Relaxed structures: Li2TaNbO6

In Li2TaNbO6, a fraction x of the Li atoms was replaced by Na. Every composition used one cell of 10 atoms with 2 of these sites, and the atoms and the lattice relaxed.

Li2TaNbO6 (C2), unstable to distortion according to a learned potential, relaxed in optB88-vdW (SIESTA):
{"group": "C2", "cell": {"a": 5.076, "b": 9.645, "c": 5.068, "beta": 103.0}, "sites": [["Li", "2b", 0, 0.3465, 0.5], ["Li", "2b", 0, 0.6549, 0.5], ["Nb", "2a", 0, 0.8424, 0], ["O", "4c", 0.2031, 0.0004, 0.21], ["O", "4c", 0.2462, 0.2041, 0.7628], ["O", "4c", 0.2469, 0.7951, 0.764], ["Ta", "2a", 0, 0.1571, 0]]}

NaLiTaNbO6 (C2), relaxed in PBEsol (VASP):
{"group": "C2", "cell": {"a": 5.126, "b": 9.652, "c": 5.299, "beta": 99.87}, "sites": [["Li", "2b", 0, 0.3117, 0.5], ["Na", "2b", 0, 0.6253, 0.5], ["Nb", "2a", 0, 0.8496, 0], ["O", "4c", 0.179, 0.007, 0.1941], ["O", "4c", 0.2454, 0.2185, 0.7725], ["O", "4c", 0.2498, 0.298, 0.2237], ["Ta", "2a", 0, 0.1665, 0]]}

NaLiTaNbO6 (C2), relaxed in optB88-vdW (SIESTA):
{"group": "C2", "cell": {"a": 5.158, "b": 9.711, "c": 5.315, "beta": 100.38}, "sites": [["Li", "2b", 0, 0.318, 0.5], ["Na", "2b", 0, 0.6252, 0.5], ["Nb", "2a", 0, 0.8489, 0], ["O", "4c", 0.1823, 0.0066, 0.1967], ["O", "4c", 0.2459, 0.2154, 0.7728], ["O", "4c", 0.2478, 0.2993, 0.2247], ["Ta", "2a", 0, 0.1655, 0]]}

Na2TaNbO6 (C2), relaxed in PBEsol (VASP):
{"group": "C2", "cell": {"a": 5.154, "b": 9.636, "c": 5.563, "beta": 101.86}, "sites": [["Na", "2b", 0, 0.3549, 0.5], ["Na", "2b", 0, 0.6459, 0.5], ["Nb", "2a", 0, 0.8402, 0], ["O", "4c", 0.1791, 0.9999, 0.1941], ["O", "4c", 0.2461, 0.7926, 0.7883], ["O", "4c", 0.2469, 0.2073, 0.7869], ["Ta", "2a", 0, 0.1594, 0]]}

Na2TaNbO6 (C2), relaxed in optB88-vdW (SIESTA):
{"group": "C2", "cell": {"a": 5.19, "b": 9.697, "c": 5.567, "beta": 102.19}, "sites": [["Na", "2b", 0, 0.3568, 0.5], ["Na", "2b", 0, 0.6441, 0.5], ["Nb", "2a", 0, 0.8402, 0], ["O", "4c", 0.1818, 0.0005, 0.1965], ["O", "4c", 0.2469, 0.2054, 0.7859], ["O", "4c", 0.2476, 0.7939, 0.7869], ["Ta", "2a", 0, 0.1592, 0]]}
